Relaxed structures: CdZn3S2Se2

In strained CdZn3S2Se2, one Zn atom in 12 (next to 4 Se) was replaced by Cu or In. All runs used one cell of 32 atoms, in which the atoms and the lattice normal to the strained plane relaxed.

CdZn3S2Se2 (Cm), under +2.4% of biaxial strain in the (11-20) plane (on the ordered crystal's own axes), relaxed in r2SCAN+D3(BJ):
{"group": "Cm", "cell": {"a": 7.026, "b": 3.896, "c": 13.52, "beta": 99.98}, "sites": [["Cd", "2a", 0.2451, 0, 0.7557], ["S", "2a", 0.1894, 0.5, 0.0632], ["S", "2a", 0.4439, 0.5, 0.8327], ["Se", "2a", 0.1896, 0, 0.5557], ["Se", "2a", 0.4384, 0, 0.305], ["Zn", "2a", 0.0016, 0, 0.0086], ["Zn", "2a", 0.2454, 0.5, 0.2392], ["Zn", "2a", 0.4966, 0, 0.4899]]}

Cu substituting for Zn (next to 4 Se) in CdZn3S2Se2 (Cm), under +2.4% of biaxial strain in the (11-20) plane (on the ordered crystal's own axes), 1 in 12, spin-polarized, relaxed in PBEsol:
32
Lattice="0 0 -7.6991 -1.2172 6.9202 3.8496 13.5201 0 3.8496" pbc="T T T"
S 0.62 1.316 -5.775
Zn 2.928 1.699 -5.798
Zn 0.109 0.007 -3.85
Se 7.3 1.312 -3.85
Se 3.594 3.039 -3.85
Zn 6.021 3.427 -3.85
S 0.017 4.777 -3.85
Zn 2.325 5.16 -3.85
S 0.62 1.316 -1.924
Zn 2.928 1.699 -1.901
S 10.71 3.079 -1.916
Zn -0.505 3.469 -1.925
Se 6.677 4.75 -1.885
Se 2.993 6.503 -1.92
Zn 5.428 6.887 -1.946
Zn 0.105 0.007 0
Se 7.268 1.366 0
Cd 9.893 1.68 0
Se 3.647 3.051 0
Cu 6.009 3.44 0
S 0.012 4.776 0
Zn 2.327 5.125 0
S 10.103 6.532 0
S 10.71 3.079 1.916
Zn -0.505 3.469 1.925
Se 6.677 4.75 1.885
Cd 9.298 5.152 1.931
Se 2.993 6.503 1.92
Zn 5.428 6.887 1.946
Cd 9.934 1.697 3.85
S 10.106 6.54 3.85
Cd 9.298 5.152 5.768

In substituting for Zn (next to 4 Se) in CdZn3S2Se2 (Cm), under +2.4% of biaxial strain in the (11-20) plane (on the ordered crystal's own axes), 1 in 12, relaxed in PBEsol:
32
Lattice="0 0 -7.8924 -1.2172 6.9202 3.9462 13.5201 0 3.9462" pbc="T T T"
S 0.592 1.3 -5.911
Zn 2.884 1.679 -5.883
Zn 0.126 0.015 -3.946
Se 7.283 1.309 -3.946
Se 3.576 3.031 -3.946
Zn 6.003 3.416 -3.946
S 0.002 4.768 -3.946
Zn 2.304 5.162 -3.946
Se 6.741 4.846 -2.086
S 0.592 1.3 -1.982
Zn 2.884 1.679 -2.009
S 10.72 3.069 -1.979
Zn -0.49 3.478 -1.974
Se 2.964 6.491 -1.975
Zn 5.385 6.9 -1.943
Zn 0.118 0.02 0
Se 7.413 1.135 0
Cd 10.026 1.708 0
Se 3.381 3.005 0
In 6.022 3.393 0
S -0.02 4.773 0
Zn 2.26 5.207 0
S 10.108 6.546 0
Zn 5.385 6.9 1.943
S 10.72 3.069 1.979
Zn -0.49 3.478 1.974
Cd 9.395 5.192 1.978
Se 2.964 6.491 1.975
Se 6.741 4.846 2.086
Cd 9.935 1.719 3.946
S 10.148 6.527 3.946
Cd 9.395 5.192 5.914

In substituting for Zn (next to 4 Se) in CdZn3S2Se2 (Cm), under +2.4% of biaxial strain in the (11-20) plane (on the ordered crystal's own axes), 1 in 12, relaxed in r2SCAN+D3(BJ):
32
Lattice="0 0 -7.8997 -1.2172 6.9202 3.9498 13.5201 0 3.9498" pbc="T T T"
S 0.591 1.303 -5.913
Zn 2.88 1.694 -5.888
Zn 0.126 0.014 -3.95
Se 7.273 1.316 -3.95
Se 3.579 3.043 -3.95
Zn 6.009 3.438 -3.95
S 0.009 4.776 -3.95
Zn 2.31 5.175 -3.95
Se 6.729 4.83 -2.056
S 0.591 1.303 -1.987
Zn 2.88 1.694 -2.011
S 10.729 3.071 -1.982
Zn -0.485 3.485 -1.974
Se 2.967 6.508 -1.979
Zn 5.394 6.891 -1.939
Zn 0.122 0.025 0
Se 7.448 1.086 0
Cd 10.045 1.698 0
Se 3.343 3.022 0
In 6.003 3.319 0
S -0.018 4.782 0
Zn 2.257 5.233 0
S 10.114 6.549 0
Zn 5.394 6.891 1.939
S 10.729 3.071 1.982
Zn -0.485 3.485 1.974
Cd 9.379 5.186 1.974
Se 2.967 6.508 1.979
Se 6.729 4.83 2.056
Cd 9.925 1.719 3.95
S 10.157 6.509 3.95
Cd 9.379 5.186 5.926
